Relaxed structures: Ga2AlBP3Sb

Biaxial strain was applied to Ga2AlBP3Sb in the (0001) plane. Positive strain is tensile. Indices refer to the conventional cell of the ordered crystal (P3m1). The atoms and the rest of the lattice relaxed, so that the only stress is the imposed one.

Ga2AlBP3Sb (P3m1), relaxed in r2SCAN (VASP):
{"group": "P3m1", "cell": {"a": 3.808, "c": 12.768}, "sites": [["Al", "1a", 0, 0, 0.7567], ["B", "1a", 0, 0, 0.2349], ["Ga", "1b", "1/3", "2/3", 0.0067], ["Ga", "1b", "1/3", "2/3", 0.5105], ["P", "1a", 0, 0, 0.9417], ["P", "1b", "1/3", "2/3", 0.1921], ["P", "1b", "1/3", "2/3", 0.6923], ["Sb", "1a", 0, 0, 0.4151]]}

Ga2AlBP3Sb (P3m1), relaxed in PBEsol (VASP):
{"group": "P3m1", "cell": {"a": 3.782, "c": 12.764}, "sites": [["Al", "1a", 0, 0, 0.7575], ["B", "1a", 0, 0, 0.2339], ["Ga", "1b", "1/3", "2/3", 0.0077], ["Ga", "1b", "1/3", "2/3", 0.5107], ["P", "1a", 0, 0, 0.9424], ["P", "1b", "1/3", "2/3", 0.1927], ["P", "1b", "1/3", "2/3", 0.6918], ["Sb", "1a", 0, 0, 0.4133]]}

Ga2AlBP3Sb (P3m1), -0.75% biaxial strain in the (0001) plane, relaxed in r2SCAN (VASP):
{"group": "P3m1", "cell": {"a": 3.779, "c": 12.809}, "sites": [["Al", "1a", 0, 0, 0.7572], ["B", "1a", 0, 0, 0.2348], ["Ga", "1b", "1/3", "2/3", 0.0072], ["Ga", "1b", "1/3", "2/3", 0.5111], ["P", "1a", 0, 0, 0.9414], ["P", "1b", "1/3", "2/3", 0.1919], ["P", "1b", "1/3", "2/3", 0.692], ["Sb", "1a", 0, 0, 0.4145]]}

Ga2AlBP3Sb (P3m1), -0.75% biaxial strain in the (0001) plane, relaxed in PBEsol (VASP):
{"group": "P3m1", "cell": {"a": 3.754, "c": 12.809}, "sites": [["Al", "1a", 0, 0, 0.7581], ["B", "1a", 0, 0, 0.2338], ["Ga", "1b", "1/3", "2/3", 0.0083], ["Ga", "1b", "1/3", "2/3", 0.5112], ["P", "1a", 0, 0, 0.9422], ["P", "1b", "1/3", "2/3", 0.1925], ["P", "1b", "1/3", "2/3", 0.6914], ["Sb", "1a", 0, 0, 0.4126]]}

Ga2AlBP3Sb (P3m1), +0.75% biaxial strain in the (0001) plane, relaxed in r2SCAN (VASP):
{"group": "P3m1", "cell": {"a": 3.836, "c": 12.731}, "sites": [["Al", "1a", 0, 0, 0.7562], ["B", "1a", 0, 0, 0.2352], ["Ga", "1b", "1/3", "2/3", 0.0061], ["Ga", "1b", "1/3", "2/3", 0.5099], ["P", "1a", 0, 0, 0.9418], ["P", "1b", "1/3", "2/3", 0.1922], ["P", "1b", "1/3", "2/3", 0.6927], ["Sb", "1a", 0, 0, 0.4159]]}

Ga2AlBP3Sb (P3m1), +0.75% biaxial strain in the (0001) plane, relaxed in PBEsol (VASP):
{"group": "P3m1", "cell": {"a": 3.811, "c": 12.721}, "sites": [["Al", "1a", 0, 0, 0.757], ["B", "1a", 0, 0, 0.234], ["Ga", "1b", "1/3", "2/3", 0.0071], ["Ga", "1b", "1/3", "2/3", 0.5102], ["P", "1a", 0, 0, 0.9426], ["P", "1b", "1/3", "2/3", 0.1929], ["P", "1b", "1/3", "2/3", 0.6922], ["Sb", "1a", 0, 0, 0.414]]}

Ga2AlBP3Sb (P3m1), +1.5% biaxial strain in the (0001) plane, relaxed in r2SCAN (VASP):
{"group": "P3m1", "cell": {"a": 3.865, "c": 12.696}, "sites": [["Al", "1a", 0, 0, 0.7557], ["B", "1a", 0, 0, 0.2355], ["Ga", "1b", "1/3", "2/3", 0.0055], ["Ga", "1b", "1/3", "2/3", 0.5094], ["P", "1a", 0, 0, 0.942], ["P", "1b", "1/3", "2/3", 0.1923], ["P", "1b", "1/3", "2/3", 0.693], ["Sb", "1a", 0, 0, 0.4166]]}

Ga2AlBP3Sb (P3m1), +1.5% biaxial strain in the (0001) plane, relaxed in PBEsol (VASP):
{"group": "P3m1", "cell": {"a": 3.839, "c": 12.681}, "sites": [["Al", "1a", 0, 0, 0.7565], ["B", "1a", 0, 0, 0.234], ["Ga", "1b", "1/3", "2/3", 0.0065], ["Ga", "1b", "1/3", "2/3", 0.5097], ["P", "1a", 0, 0, 0.9429], ["P", "1b", "1/3", "2/3", 0.193], ["P", "1b", "1/3", "2/3", 0.6927], ["Sb", "1a", 0, 0, 0.4147]]}

Ga2AlBP3Sb (P3m1), +1.5% biaxial strain in the (0001) plane, other dimensions held, relaxed in r2SCAN (VASP):
{"group": "P3m1", "cell": {"a": 3.865, "c": 12.769}, "sites": [["Al", "1a", 0, 0, 0.7558], ["B", "1a", 0, 0, 0.2356], ["Ga", "1b", "1/3", "2/3", 0.0058], ["Ga", "1b", "1/3", "2/3", 0.5095], ["P", "1a", 0, 0, 0.9418], ["P", "1b", "1/3", "2/3", 0.1922], ["P", "1b", "1/3", "2/3", 0.6927], ["Sb", "1a", 0, 0, 0.4165]]}

Ga2AlBP3Sb (P3m1), +1.5% biaxial strain in the (0001) plane, other dimensions held, relaxed in PBEsol (VASP):
{"group": "P3m1", "cell": {"a": 3.839, "c": 12.764}, "sites": [["Al", "1a", 0, 0, 0.7567], ["B", "1a", 0, 0, 0.2343], ["Ga", "1b", "1/3", "2/3", 0.0068], ["Ga", "1b", "1/3", "2/3", 0.5098], ["P", "1a", 0, 0, 0.9426], ["P", "1b", "1/3", "2/3", 0.1929], ["P", "1b", "1/3", "2/3", 0.6923], ["Sb", "1a", 0, 0, 0.4145]]}
